Sr4V2CO9 (Imm2)

The starting structure is that of Sr4Tl2CO9 (Imm2), with Tl replaced by V.

Method
VASP relaxed the atoms and the lattice in PBE+U, with PBE PAW potentials (C, O, V_pv, Sr_sv), a 520 eV cutoff, Gaussian smearing of 0.05 eV, U = 3.25 eV on V d and 5×5×5 k-points along the computed cell's own vectors. r2SCAN was run once at that geometry, with no U, from the same starting spins. The spins are collinear and spin–orbit coupling is left out, so no moment has an orbital part. An atom's moment is the part within a sphere round it, so the atoms' moments needn't add up to the cell's. In a test, such moments on V to Ni lay typically 0.2 to 0.4 μB from measured ordered moments. In a test, a search of spin orders like the one below ended with antiparallel spins for three in four known antiferromagnets, and with parallel ones for seven in eight ferromagnets.

Computing times, on virtual CPUs of a shared Intel Xeon server
Method | k-points | Work | Runs | Total CPU time
PBE+U (VASP) | 5×5×5 | 1 cell of 16 atoms, relaxed | 4 | 45 min
r2SCAN (VASP) | 5×5×5 | 1 cell of 16 atoms, fixed geometry | 1 | 31 min
A total includes any relaxation, mostly from another method's geometry, and further runs for band edges, spin states, other properties or references, whose cells and meshes can differ.

A machine-learned potential finds that the relaxed structure, once disturbed, distorts and gains about 31 meV per atom or more. The PBE+U formation energy is against the pure elements, each relaxed by the same method but with no U on V. It includes the fitted corrections of Wang et al. (2021) that the Materials Project uses: −0.687 eV for each O and −1.700 eV for each V. In a test on known compounds, such values lay typically 0.05 eV per atom from measured enthalpies, and over 0.18 in one case of ten. It doesn't show whether the crystal is stable against other compounds.

Results
Property | Method and value
Net spin moment of the 16-atom cell | PBE+U gives 4.00 μB, r2SCAN gives 3.99 μB
Formation energy | PBE+U gives −2.734 eV/atom
Volume | PBE+U gives 14.32 Å³ per atom

In PBE+U the state given has parallel spins, and a gap at the computed k-points. Its spins started with sizes of 3 μB on V. The crystal was first relaxed from a start with parallel spins, and one other pattern of signs was then tried at that geometry. The first state is the one given. The other had antiparallel spins that cancel, and lay 13 meV per atom of V above it. An order that wasn't tried may lie lower. The relaxation kept the symmetry of the atoms and their starting spins. Any distortions of under 0.02 Å were then averaged out.

Structure
The crystal is orthorhombic, Imm2 (No. 44), with a = 4.894 Å, b = 18.659 Å, c = 5.018 Å. These and the sites are of the conventional cell, and the computed one has 16 atoms.

Element | Site | Position | Spin moment in PBE+U (μB) | Spin moment in r2SCAN (μB)
C | 2a | 0, 0, 0.9859 | 0.00 | 0.00
O | 4d | 0, 0.1497, 0.0141 | 0.00 | 0.00
O | 4d | 0, 0.2501, 0.4773 | −0.04 | −0.03
O | 4d | 0, 0.3539, 0.0135 | 0.00 | 0.00
O | 4c | 0.2276, 0, 0.8536 | 0.00 | 0.00
O | 2a | 0, 0, 0.2448 | 0.00 | 0.00
V | 4d | 0, 0.2510, 0.0890 | 1.91 | 1.86
Sr | 4d | 0, 0.3868, 0.5261 | 0.00 | 0.00
Sr | 4d | 0, 0.1127, 0.5325 | 0.00 | 0.00